Al2SnGeSb2Te8 (Pm)

This crystal was modelled from ScSnSbTe4 (R3m; itself made from SnSb2Te4 by substitution) by replacing 50% of the Sn by Ge in an ordered pattern, then replacing Sc by Al.

The geometry is from r2SCAN+rVV10 (VASP, 500 eV cutoff) under symmetry constraints. Single-point runs followed with the hybrid HSE06 (VASP). Values from rev-vdW-DF2 (VASP) follow a separate relaxation.

Computing times, on virtual CPUs of a shared Intel Xeon server
Method | k-points | One run
r2SCAN+rVV10 (VASP) | 8×5×2 | 4.4 min on 12 CPUs
rev-vdW-DF2 (VASP) | 8×5×2 | 2.8 min on 8 CPUs
HSE06 (VASP) | 4×3×1 | 5.4 min on 16 CPUs
One run is the wall time to compute the 14-atom cell from scratch, at fixed geometry with those k-points, plus any analysis of its bands, orbitals and charges, which differs between methods.

Spin-orbit coupling is left out of the properties listed below, though the crystal holds Sb and Te. The density of states is a broadened average over interpolated bands, and can be 20% or more from the value at the Fermi level itself.

Method | Band gap (eV) | Formation energy (eV/atom) | Volume per atom (Å³) | Density of states within 0.4 eV of E_F (states/eV per atom)
r2SCAN+rVV10 | 0.20 | −0.230 | 30.31 | n/a
HSE06 | 0.40 | n/a | n/a | n/a
rev-vdW-DF2 | 0.00 | −0.220 | 29.71 | 0.16

Monoclinic, Pm (No. 6), with a = 7.465 Å, b = 4.117 Å, c = 14.106 Å, β = 101.9°
Al 1a (0.390, 0, 0.2752), 1b (0.900, 1/2, 0.2774)
Ge 1a (0.005, 0, 0.0030)
Sn 1b (0.510, 1/2, 0.0072)
Sb 1a (0.562, 0, 0.7280), 1b (0.060, 1/2, 0.7253)
Te 1b (0.612, 1/2, 0.3679), 1a (0.116, 0, 0.3747), 1b (0.361, 1/2, 0.6035), 1a (0.854, 0, 0.6016), 1b (0.818, 1/2, 0.8803), 1a (0.300, 0, 0.8735), 1b (0.243, 1/2, 0.1410), 1a (0.769, 0, 0.1413)